Relaxed structures: TiSi4C5

One point defect at a time was put into TiSi4C5: C vacancy (site 4 of 5); Si vacancy (site 1 of 4). The perfect cell has 40 atoms. Its lattice was held, and the atoms relaxed.

A neutral C vacancy (site 4 of 5) in TiSi4C5 (R3m), 40-atom cell, spin-polarized, relaxed in r2SCAN (VASP):
{"group": "R3m", "cell": {"a": 6.232, "c": 38.777}, "sites": [["C", "3a", 0, 0, 0.3954], ["C", "3a", 0, 0, 0.5998], ["C", "3a", 0, 0, 0.8685], ["C", "3a", 0, 0, 0.9988], ["C", "9b", 0.0001, 0.5, 0.6], ["C", "9b", 0.0002, 0.5001, 0.137], ["C", "9b", 0.0015, 0.5008, 0.3967], ["C", "9b", 0.1669, 0.3337, 0.2016], ["C", "9b", 0.1671, 0.3341, 0.3318], ["Si", "3a", 0, 0, 0.0486], ["Si", "3a", 0, 0, 0.1848], ["Si", "3a", 0, 0, 0.649], ["Si", "3a", 0, 0, 0.9175], ["Si", "9b", 0.0004, 0.5002, 0.6493], ["Si", "9b", 0.0007, 0.5003, 0.9174], ["Si", "9b", 0.1668, 0.3336, 0.5189], ["Si", "9b", 0.1671, 0.3343, 0.381], ["Ti", "3a", 0, 0, 0.4484], ["Ti", "9b", 0.1748, 0.3497, 0.7835]]}

A neutral C vacancy (site 4 of 5) in TiSi4C5 (R3m), 40-atom cell, spin-polarized, relaxed in PBEsol (VASP):
{"group": "R3m", "cell": {"a": 6.226, "c": 38.723}, "sites": [["C", "3a", 0, 0, 0.1044], ["C", "3a", 0, 0, 0.501], ["C", "3a", 0, 0, 0.6316], ["C", "3a", 0, 0, 0.9002], ["C", "9b", 0.0001, 0.5001, 0.3633], ["C", "9b", 0.0009, 0.5005, 0.5014], ["C", "9b", 0.1667, 0.3334, 0.2333], ["C", "9b", 0.1667, 0.3334, 0.9652], ["C", "9b", 0.1674, 0.3348, 0.4363], ["Si", "3a", 0, 0, 0.3158], ["Si", "3a", 0, 0, 0.4511], ["Si", "3a", 0, 0, 0.5825], ["Si", "3a", 0, 0, 0.851], ["Si", "9b", 0.0003, 0.5001, 0.3146], ["Si", "9b", 0.0011, 0.5005, 0.4521], ["Si", "9b", 0.1668, 0.3336, 0.1839], ["Si", "9b", 0.1671, 0.3342, 0.916], ["Ti", "3a", 0, 0, 0.0518], ["Ti", "9b", 0.016, 0.508, 0.0499]]}

A neutral Si vacancy (site 1 of 4) in TiSi4C5 (R3m), 40-atom cell, relaxed in r2SCAN (VASP):
{"group": "R3m", "cell": {"a": 6.232, "c": 38.777}, "sites": [["C", "3a", 0, 0, 0.1375], ["C", "3a", 0, 0, 0.396], ["C", "3a", 0, 0, 0.6001], ["C", "3a", 0, 0, 0.8668], ["C", "3a", 0, 0, 0.9961], ["C", "9b", 0.1667, 0.3335, 0.4705], ["C", "9b", 0.1673, 0.3346, 0.2011], ["C", "9b", 0.1677, 0.3353, 0.7292], ["C", "9b", 0.1678, 0.3357, 0.3327], ["C", "9b", 0.2008, 0.4016, 0.9356], ["Si", "3a", 0, 0, 0.0473], ["Si", "3a", 0, 0, 0.1856], ["Si", "3a", 0, 0, 0.6498], ["Si", "9b", 0.1669, 0.3337, 0.3815], ["Si", "9b", 0.1701, 0.3401, 0.5193], ["Si", "9b", 0.1704, 0.3408, 0.9833], ["Si", "9b", 0.1705, 0.3409, 0.2486], ["Ti", "3a", 0, 0, 0.4496], ["Ti", "9b", 0.1668, 0.3335, 0.7828]]}

A neutral Si vacancy (site 1 of 4) in TiSi4C5 (R3m), 40-atom cell, relaxed in PBEsol (VASP):
{"group": "R3m", "cell": {"a": 6.226, "c": 38.723}, "sites": [["C", "3a", 0, 0, 0.1038], ["C", "3a", 0, 0, 0.3628], ["C", "3a", 0, 0, 0.5038], ["C", "3a", 0, 0, 0.633], ["C", "3a", 0, 0, 0.8998], ["C", "9b", 0.0003, 0.5002, 0.3631], ["C", "9b", 0.0014, 0.5007, 0.6325], ["C", "9b", 0.0022, 0.5011, 0.104], ["C", "9b", 0.0025, 0.5013, 0.5004], ["C", "9b", 0.0689, 0.5344, 0.8977], ["Si", "3a", 0, 0, 0.3146], ["Si", "3a", 0, 0, 0.4526], ["Si", "3a", 0, 0, 0.8501], ["Si", "9b", 0.0004, 0.5002, 0.4515], ["Si", "9b", 0.0066, 0.5033, 0.3142], ["Si", "9b", 0.0076, 0.5038, 0.8499], ["Si", "9b", 0.0081, 0.504, 0.5848], ["Ti", "3a", 0, 0, 0.0505], ["Ti", "9b", 0.0002, 0.5001, 0.0508]]}
